Relaxed structures: LaY3As4

In LaY3As4, every Y atom was replaced by Sc, Dy, Er or Lu. Each began in the structure of LaY3As4, and the atoms and the lattice relaxed within its symmetry.

LaY3As4 (Cmmm), relaxed in PBEsol (VASP):
{"group": "Cmmm", "cell": {"a": 8.267, "b": 11.687, "c": 4.133}, "sites": [["As", "4h", 0.2409, 0.5, 0.5], ["As", "4i", 0, 0.2544, 0], ["La", "2a", 0, 0, 0], ["Y", "2b", 0, 0.5, 0], ["Y", "4f", 0.25, 0.25, 0.5]]}

LaSc3As4 (Cmmm), relaxed in PBEsol (VASP):
{"group": "Cmmm", "cell": {"a": 7.933, "b": 11.209, "c": 3.968}, "sites": [["As", "4h", 0.2296, 0.5, 0.5], ["As", "4i", 0, 0.2598, 0], ["La", "2a", 0, 0, 0], ["Sc", "2b", 0, 0.5, 0], ["Sc", "4f", 0.25, 0.25, 0.5]]}

LaLu3As4 (Cmmm), relaxed in PBEsol (VASP):
{"group": "Cmmm", "cell": {"a": 8.131, "b": 11.494, "c": 4.066}, "sites": [["As", "4h", 0.2365, 0.5, 0.5], ["As", "4i", 0, 0.2565, 0], ["La", "2a", 0, 0, 0], ["Lu", "2b", 0, 0.5, 0], ["Lu", "4f", 0.25, 0.25, 0.5]]}

LaSc3As4 (Cmmm), held on the lattice of LaY3As4, relaxed in r2SCAN (VASP):
{"group": "Cmmm", "cell": {"a": 8.375, "b": 11.841, "c": 4.189}, "sites": [["As", "4h", 0.2315, 0.5, 0.5], ["As", "4i", 0, 0.2592, 0], ["La", "2a", 0, 0, 0], ["Sc", "2b", 0, 0.5, 0], ["Sc", "4f", 0.25, 0.25, 0.5]]}

LaSc3As4 (Cmmm), held on the lattice of LaY3As4, relaxed in PBEsol (VASP):
{"group": "Cmmm", "cell": {"a": 8.267, "b": 11.687, "c": 4.133}, "sites": [["As", "4h", 0.2309, 0.5, 0.5], ["As", "4i", 0, 0.2594, 0], ["La", "2a", 0, 0, 0], ["Sc", "2b", 0, 0.5, 0], ["Sc", "4f", 0.25, 0.25, 0.5]]}
